Crystal record: Nb2SnO6 (C2/m)

Nb2SnO6 was modelled from Ta2SnO6 (C2/m) by replacing Ta by Nb.

Structure relaxed by HSE06 in the program VASP. Relaxed separately: r2SCAN (VASP) and the machine-learned potential SevenNet-l3i5.

Computing times, on virtual CPUs of a shared Intel Xeon server
Method | k-points | One run
HSE06 (VASP) | 4×4×2 | 15 min on 16 CPUs
r2SCAN (VASP) | 8×8×4 | 3.5 min on 6 CPUs
r2SCAN+rVV10 (VASP) | 8×8×4 | 11 min on 2 CPUs
mTASK (VASP) | 8×8×4 | 26 min on 2 CPUs
M11 (VASP) | 4×4×2 | 15 min on 16 CPUs
HSE06+BSE (VASP) | 7×7×4 | 43 min on 16 CPUs
SevenNet-l3i5 | n/a | under 1 s on 1 CPU
One run is the wall time to compute the 9-atom cell from scratch, at fixed geometry with those k-points, plus any analysis of its bands, orbitals and charges, which differs between methods. Semilocal runs correct the energies, forces and stresses of HSE06 (VASP) for a coarse k-mesh, and a single run's time leaves them out. The time of a method with +BSE in its name includes its semilocal bands and screening, but not the run whose gap it borrows.

The HSE06 k-mesh is coarse, which can put its gap about 0.05 eV off.

The crystal is monoclinic (C2/m). Its primitive cell in POSCAR format:
Nb2SnO6
1.0
5.3507 -0.0022 0.0267
3.9732 3.5838 0.0267
-2.9411 -1.1297 6.7644
O Sn Nb
6 1 2
Direct
0.0161 0.0161 0.6786
0.9839 0.9839 0.3214
0.2995 0.2995 0.4347
0.7005 0.7005 0.5653
0.3275 0.3275 0.8634
0.6725 0.6725 0.1366
0 0 0
0.1776 0.1776 0.621
0.8224 0.8224 0.379

Nb has 6 O at 1.80 to 2.26 Å; Sn has 6 O at 2.47 to 2.50 Å.

Property | HSE06 | r2SCAN | SevenNet-l3i5
Band gap (eV) | 2.90 | 1.93 | n/a
Formation energy (eV/atom) | −2.442 | −2.564 | −2.253
Volume per atom (Å³) | 14.45 | 14.43 | 14.92
Bulk modulus (GPa) | n/a | n/a | 87
Harmonic-mean hole mass (m_e) | n/a | 1.78 | n/a

In HSE06 the gap is indirect; the conduction edge is mainly Nb d. M11 typically makes a semiconductor's gap 4.2 eV too wide. The hybrid M11 in the program VASP disagrees on the band gap, giving 8.06 eV. Excitons were added by the Bethe-Salpeter equation (HSE06+BSE, in VASP), on r2SCAN bands moved rigidly to the gap of HSE06. In tests, such excitons' binding energies lay 10 to 90% above those of published calculations. The ions are held still. In a polar crystal their screening weakens the real binding, at times severalfold if it is well under 1 eV. The equation's k-mesh and limited bands can put its refractive index 5% off, or 10% near the absorption edge. HSE06's gap is often 1 to 3 eV too narrow in a wide-gap crystal, and about 1 eV in a thin film, which puts the excitons too low by as much, and an index up to 15% too high. In HSE06+BSE, the lowest direct exciton's binding energy is 0.39 eV, the lowest bright exciton's energy is 2.82 eV and the mean refractive index at 589 nm is 2.55. The binding energy counts from the smallest direct gap, and that exciton is bright.

A sample of this composition has been made, with a cell that fits C2/c (Katayama, 2015).

At 0 K, SevenNet-l3i5 finds it unstable, with imaginary vibration at the zone centre (down to 76i cm⁻¹).